Relaxed structures: Fe

In pure Fe, every Fe atom was replaced by Nb, Mo or Ta. Each began in the structure of Fe, and the atoms and the lattice relaxed within its symmetry.

Fe (I4/mmm), spin-polarized, relaxed in r2SCAN+rVV10 (VASP):
{"group": "I4/mmm", "cell": {"a": 2.403, "c": 3.891}, "sites": [["Fe", "2a", 0, 0, 0]]}

Nb (I4/mmm), unstable to distortion according to a learned potential, relaxed in PBE (VASP):
{"group": "I4/mmm", "cell": {"a": 2.745, "c": 4.883}, "sites": [["Nb", "2a", 0, 0, 0]]}

Nb (I4/mmm), unstable to distortion according to a learned potential, relaxed in LDA (GPAW):
{"group": "I4/mmm", "cell": {"a": 2.683, "c": 4.822}, "sites": [["Nb", "2a", 0, 0, 0]]}

Nb (I4/mmm), unstable to distortion according to a learned potential, relaxed in r2SCAN+rVV10 (VASP):
{"group": "I4/mmm", "cell": {"a": 2.73, "c": 4.882}, "sites": [["Nb", "2a", 0, 0, 0]]}

Mo (I4/mmm), unstable to distortion according to a learned potential, relaxed in LDA (GPAW):
{"group": "I4/mmm", "cell": {"a": 2.595, "c": 4.543}, "sites": [["Mo", "2a", 0, 0, 0]]}

Mo (I4/mmm), unstable to distortion according to a learned potential, relaxed in r2SCAN+rVV10 (VASP):
{"group": "I4/mmm", "cell": {"a": 2.619, "c": 4.649}, "sites": [["Mo", "2a", 0, 0, 0]]}

Ta (I4/mmm), unstable to distortion according to a learned potential, relaxed in r2SCAN+rVV10 (VASP):
{"group": "I4/mmm", "cell": {"a": 2.779, "c": 4.75}, "sites": [["Ta", "2a", 0, 0, 0]]}
